Computed properties of Au4NBr (I-4m2)

This crystal was modelled from Au4NCl (I-4; itself made from Cu2S by substitution) by replacing Cl by Br.

Method
VASP relaxed the cell in r2SCAN, with PBE PAW potentials (N, Br, Au), a 520 eV cutoff, Gaussian smearing of 0.1 eV. A copy was also relaxed with PBEsol (Quantum ESPRESSO) and the machine-learned potential PET-MAD-S 1.6.

Computing times, on virtual CPUs of a shared Intel Xeon server
Method | k-points | One run
r2SCAN (VASP) | 10×10×10 | not given
r2SCAN (GPAW) | 10×10×10 | 6 min on 8 CPUs
PBEsol (Quantum ESPRESSO) | 10×10×10 | not given
PET-MAD-S 1.6 | n/a | under 1 s on 1 CPU
One run is the wall time to compute the 6-atom cell from scratch, at fixed geometry with those k-points, plus any analysis of its bands, orbitals and charges, which differs between methods.

A machine-learned potential finds that this structure, once disturbed, distorts and gains at least 18 meV per atom. The formation energy's elemental references include the Br2 molecule. The density of states is a broadened average over interpolated bands, and can be 20% or more from the value at the Fermi level itself.

Structure
Tetragonal, I-4m2 (No. 119), with a = 7.140 Å, c = 4.502 Å
N 2d (1/2, 0, 1/4)
Br 2b (0, 0, 1/2)
Au 8i (0, 0.277, 0.056)

Properties
Property | r2SCAN | PBEsol | PET-MAD-S 1.6
Formation energy (eV/atom) | 0.551 | 0.559 | 0.545
Volume per atom (Å³) | 19.13 | 18.35 | 19.06
Bulk modulus (GPa) | n/a | n/a | 92
Density of states at E_F (states/eV per atom) | 0.15 | 0.20 | n/a

It has no band gap in r2SCAN.

Stability
At 0 K, PET-MAD-S 1.6 finds a vibration that is very soft or unstable. In r2SCAN it is unstable against its elements.